Relaxed structures: BaMnO3

Superlattices of BaMnO3 and SrMnO3 were built with (0001) interfaces. Each has n planes of Ba and then n of Sr, and n was varied. Each stands free: its atoms and lattice relaxed, so the two kinds of layer share one in-plane lattice. The two pure crystals are given unstrained, in the same structure.

BaSrMn2O6 (P-6m2), 1 + 1 superlattice, spin-polarized, unstable to distortion according to a learned potential, relaxed in r2SCAN (VASP):
{"group": "P-6m2", "cell": {"a": 5.589, "c": 4.86}, "sites": [["Ba", "1c", "1/3", "2/3", 0], ["Mn", "2g", 0, 0, 0.2498], ["O", "3j", 0.3028, 0.1514, 0], ["O", "3k", 0.1509, 0.3017, 0.5], ["Sr", "1f", "2/3", "1/3", 0.5]]}

BaSrMn2O6 (P-6m2), 1 + 1 superlattice, spin-polarized, unstable to distortion according to a learned potential, relaxed in PBE (Quantum ESPRESSO):
{"group": "P-6m2", "cell": {"a": 5.64, "c": 4.909}, "sites": [["Ba", "1d", "1/3", "2/3", 0.5], ["Mn", "2g", 0, 0, 0.2502], ["O", "3j", 0.1505, 0.301, 0], ["O", "3k", 0.302, 0.151, 0.5], ["Sr", "1e", "2/3", "1/3", 0]]}

BaSrMn2O6 (P-3m1), 2 + 2 superlattice, spin-polarized, not the ground state, unstable to distortion according to a learned potential, relaxed in PBE (Quantum ESPRESSO):
{"group": "P-3m1", "cell": {"a": 5.641, "c": 9.824}, "sites": [["Ba", "2d", "1/3", "2/3", 0.6317], ["Mn", "1a", 0, 0, 0], ["Mn", "1b", 0, 0, 0.5], ["Mn", "2c", 0, 0, 0.2498], ["O", "6i", 0.1496, 0.2991, 0.3733], ["O", "6i", 0.1519, 0.3038, 0.8776], ["Sr", "2d", "1/3", "2/3", 0.1075]]}

SrMnO3 (P63/mmc), spin-polarized, unstable to distortion according to a learned potential, relaxed in r2SCAN (VASP):
{"group": "P6_3/mmc", "cell": {"a": 5.451, "c": 4.837}, "sites": [["Mn", "2a", 0, 0, 0], ["O", "6h", 0.1548, 0.3096, 0.25], ["Sr", "2d", "1/3", "2/3", 0.75]]}
